W2Mo2Ni (P1)

W2Mo2Ni was built from W2Mo2Co (Cm; itself made from Mo by substitution) by replacing Co by Ni.

How was it computed?
r2SCAN: meta-GGA DFT (VASP), gave the structure
HSE06: hybrid DFT (VASP), at the r2SCAN geometry
PBEsol: plane-wave DFT (VASP), relaxed for itself

Computing times, on virtual CPUs of a shared Intel Xeon server
Method | k-points | One run
r2SCAN (VASP) | 12×8×8 | not given
r2SCAN (GPAW) | 12×8×8 | 12 min on 8 CPUs
PBEsol (VASP) | 12×8×8 | not given
MS-PBEl (VASP) | 12×8×8 | not given
HSE06 (VASP) | 10×6×6 | not given
One run is the wall time to compute the 5-atom cell from scratch, at fixed geometry with those k-points, plus any analysis of its bands, orbitals and charges, which differs between methods. HSE06 (VASP) takes its exact exchange from every second k-point along each axis.

To within 0.02 Å, the relaxed crystal has the higher symmetry Cm. In a test of crystals so near a higher symmetry, about one in twenty had stopped over 1 meV per atom short of its minimum. The properties listed below are for a state with no moment on Ni. HSE06 tends to make a metal's bands too wide and its moments too large, so a GGA is often nearer to measurement. The density of states is a broadened average over interpolated bands, and can be 20% or more from the value at the Fermi level itself. The k-mesh alone can make changes of about 3% in the density of states, so its trend here is hardly resolved.

Where are the atoms?
{"space_group": "P1 (No. 1)", "abc_angstrom": [3.203, 5.087, 5.089], "angles": [84.37, 71.67, 71.66], "sites": [["Ni", "1a", 0.2035, 0.3898, 0.2032], ["Mo", "1a", 0.4012, 0.8044, 0.3933], ["Mo", "1a", 0.802, 0.5983, 0.7976], ["W", "1a", 0.9984, 0.9994, 0.0037], ["W", "1a", 0.5949, 0.2081, 0.6021]]}

What is known of its stability?
At 0 K, the machine-learned potential PET-OMat-S finds no imaginary vibration in a supercell of 80 atoms. In r2SCAN it is unstable against its elements.

What does the calculation predict?
Property | Method and value
Formation energy (eV/atom) | r2SCAN gives 0.215, PBEsol gives 0.184
Volume per atom (Å³) | r2SCAN gives 14.94, PBEsol gives 14.68
Density of states at E_F (states/eV per atom) | r2SCAN gives 0.95, HSE06 gives 0.53, PBEsol gives 1.04

It has no band gap in r2SCAN, and the states at the Fermi level are mainly Mo d, Ni d and W d. It has none in HSE06 either.